Computed properties of ScSbTe3 (P2/m)

ScSbTe3 was built from Bi2Te3 (R-3m) by replacing 50% of the Bi by Sb in an ordered pattern, then replacing Bi by Sc.

The geometry is from PBE+D3(BJ) (our DFT code, 420 eV cutoff) under symmetry constraints. Single-point runs followed with the hybrid HSE06 (VASP). Values from the machine-learned potential MACE-MPA-0+D3(BJ) follow a separate relaxation.

Computing times, on virtual CPUs of a shared Intel Xeon (Granite Rapids) server
Method | k-points | One run
PBE+D3(BJ) (our DFT code) | 6×3×3 | 81 s on 1 CPU
r2SCAN+rVV10 (VASP) | 6×3×3 | not given
HSE06 (VASP) | 3×2×1 | not given
MACE-MPA-0+D3(BJ) | n/a | under 1 s on 1 CPU
One run is the wall time to compute the 10-atom cell from scratch, at fixed geometry with those k-points, plus any analysis of its bands, orbitals and charges, which differs between methods.

Spin-orbit coupling is left out of the properties listed below, though the crystal holds Te.

Property | Method and value
Band gap (eV) | PBE+D3(BJ) gives 0.16, HSE06 gives 0.55
Formation energy (eV/atom) | PBE+D3(BJ) gives −0.654, MACE-MPA-0+D3(BJ) gives −0.651
Volume per atom (Å³) | PBE+D3(BJ) gives 30.24, MACE-MPA-0+D3(BJ) gives 30.50
Bulk modulus (GPa) | PBE+D3(BJ) gives 34, MACE-MPA-0+D3(BJ) gives 28
Shear modulus (GPa) | PBE+D3(BJ) gives 22, MACE-MPA-0+D3(BJ) gives 18

At 0 K, PBE+D3(BJ) finds no imaginary vibration at the zone centre.

The crystal is monoclinic (P2/m). Its primitive cell in extended XYZ format, in Å:
10
Lattice="4.14 0 0 0 -7.2547 0.0296 0 2.4575 -10.0771" pbc="T T T"
Te 0 -0.142 -6.452
Te 2.07 -3.465 -6.574
Te 0 0 0
Te 2.07 -3.627 0.015
Te 0 -4.655 -3.596
Te 2.07 -1.333 -3.473
Sb 2.07 -6.043 -2.053
Sb 2.07 1.246 -7.994
Sc 0 -2.38 -1.766
Sc 0 -2.417 -8.282

Sc has 6 Te at 2.88 to 3.00 Å; Sb has 6 Te at 2.90 to 3.18 Å.